Relaxed structures: Mg2Pb5S4Se3

In Mg2Pb5S4Se3, every Mg atom was replaced by Be or Hg. Each began in the structure of Mg2Pb5S4Se3, and the atoms and the lattice relaxed within its symmetry.

Mg2Pb5S4Se3 (R3m), relaxed in r2SCAN (our DFT code):
{"group": "R3m", "cell": {"a": 4.12, "c": 72.139}, "sites": [["Mg", "3a", 0, 0, 0.0002], ["Mg", "3a", 0, 0, 0.8597], ["Pb", "3a", 0, 0, 0.1455], ["Pb", "3a", 0, 0, 0.286], ["Pb", "3a", 0, 0, 0.43], ["Pb", "3a", 0, 0, 0.5704], ["Pb", "3a", 0, 0, 0.7108], ["S", "3a", 0, 0, 0.211], ["S", "3a", 0, 0, 0.3514], ["S", "3a", 0, 0, 0.7871], ["S", "3a", 0, 0, 0.9275], ["Se", "3a", 0, 0, 0.0697], ["Se", "3a", 0, 0, 0.5051], ["Se", "3a", 0, 0, 0.6456]]}

Mg2Pb5S4Se3 (R3m), relaxed in HISS (our DFT code):
{"group": "R3m", "cell": {"a": 4.109, "c": 71.785}, "sites": [["Mg", "3a", 0, 0, 0.1402], ["Mg", "3a", 0, 0, 0.9997], ["Pb", "3a", 0, 0, 0.2891], ["Pb", "3a", 0, 0, 0.4296], ["Pb", "3a", 0, 0, 0.57], ["Pb", "3a", 0, 0, 0.714], ["Pb", "3a", 0, 0, 0.8545], ["S", "3a", 0, 0, 0.0725], ["S", "3a", 0, 0, 0.213], ["S", "3a", 0, 0, 0.6485], ["S", "3a", 0, 0, 0.789], ["Se", "3a", 0, 0, 0.3546], ["Se", "3a", 0, 0, 0.4951], ["Se", "3a", 0, 0, 0.9303]]}

Mg2Pb5S4Se3 (R3m), relaxed in LDA (CP2K):
{"group": "R3m", "cell": {"a": 4.049, "c": 69.995}, "sites": [["Mg", "3a", 0, 0, 0.0003], ["Mg", "3a", 0, 0, 0.8597], ["Pb", "3a", 0, 0, 0.145], ["Pb", "3a", 0, 0, 0.2856], ["Pb", "3a", 0, 0, 0.4299], ["Pb", "3a", 0, 0, 0.5706], ["Pb", "3a", 0, 0, 0.7112], ["S", "3a", 0, 0, 0.2114], ["S", "3a", 0, 0, 0.3521], ["S", "3a", 0, 0, 0.7869], ["S", "3a", 0, 0, 0.9275], ["Se", "3a", 0, 0, 0.07], ["Se", "3a", 0, 0, 0.5045], ["Se", "3a", 0, 0, 0.6452]]}

Hg2Pb5S4Se3 (R3m), unstable to distortion according to a learned potential, relaxed in r2SCAN (our DFT code):
{"group": "R3m", "cell": {"a": 4.215, "c": 71.425}, "sites": [["Hg", "3a", 0, 0, 0.0012], ["Hg", "3a", 0, 0, 0.1419], ["Pb", "3a", 0, 0, 0.2897], ["Pb", "3a", 0, 0, 0.4303], ["Pb", "3a", 0, 0, 0.571], ["Pb", "3a", 0, 0, 0.7153], ["Pb", "3a", 0, 0, 0.856], ["S", "3a", 0, 0, 0.0714], ["S", "3a", 0, 0, 0.2122], ["S", "3a", 0, 0, 0.6455], ["S", "3a", 0, 0, 0.7863], ["Se", "3a", 0, 0, 0.3547], ["Se", "3a", 0, 0, 0.4955], ["Se", "3a", 0, 0, 0.9291]]}

Hg2Pb5S4Se3 (R3m), unstable to distortion according to a learned potential, relaxed in HSE06 (our DFT code):
{"group": "R3m", "cell": {"a": 4.213, "c": 71.94}, "sites": [["Hg", "3a", 0, 0, 0.857], ["Hg", "3a", 0, 0, 0.9977], ["Pb", "3a", 0, 0, 0.1434], ["Pb", "3a", 0, 0, 0.2841], ["Pb", "3a", 0, 0, 0.4284], ["Pb", "3a", 0, 0, 0.5691], ["Pb", "3a", 0, 0, 0.7098], ["S", "3a", 0, 0, 0.2144], ["S", "3a", 0, 0, 0.3552], ["S", "3a", 0, 0, 0.7886], ["S", "3a", 0, 0, 0.9294], ["Se", "3a", 0, 0, 0.0715], ["Se", "3a", 0, 0, 0.5054], ["Se", "3a", 0, 0, 0.6462]]}

Hg2Pb5S4Se3 (R3m), unstable to distortion according to a learned potential, relaxed in HISS (our DFT code):
{"group": "R3m", "cell": {"a": 4.198, "c": 72.612}, "sites": [["Hg", "3a", 0, 0, 0.8559], ["Hg", "3a", 0, 0, 0.9967], ["Pb", "3a", 0, 0, 0.1429], ["Pb", "3a", 0, 0, 0.2836], ["Pb", "3a", 0, 0, 0.4278], ["Pb", "3a", 0, 0, 0.5685], ["Pb", "3a", 0, 0, 0.7092], ["S", "3a", 0, 0, 0.215], ["S", "3a", 0, 0, 0.3558], ["S", "3a", 0, 0, 0.7893], ["S", "3a", 0, 0, 0.93], ["Se", "3a", 0, 0, 0.0721], ["Se", "3a", 0, 0, 0.5062], ["Se", "3a", 0, 0, 0.6469]]}

Hg2Pb5S4Se3 (R3m), unstable to distortion according to a learned potential, relaxed in LDA (CP2K):
{"group": "R3m", "cell": {"a": 4.114, "c": 69.234}, "sites": [["Hg", "3a", 0, 0, 0.0003], ["Hg", "3a", 0, 0, 0.8595], ["Pb", "3a", 0, 0, 0.1446], ["Pb", "3a", 0, 0, 0.2853], ["Pb", "3a", 0, 0, 0.4299], ["Pb", "3a", 0, 0, 0.5707], ["Pb", "3a", 0, 0, 0.7114], ["S", "3a", 0, 0, 0.2127], ["S", "3a", 0, 0, 0.3535], ["S", "3a", 0, 0, 0.7868], ["S", "3a", 0, 0, 0.9275], ["Se", "3a", 0, 0, 0.0702], ["Se", "3a", 0, 0, 0.5035], ["Se", "3a", 0, 0, 0.6443]]}
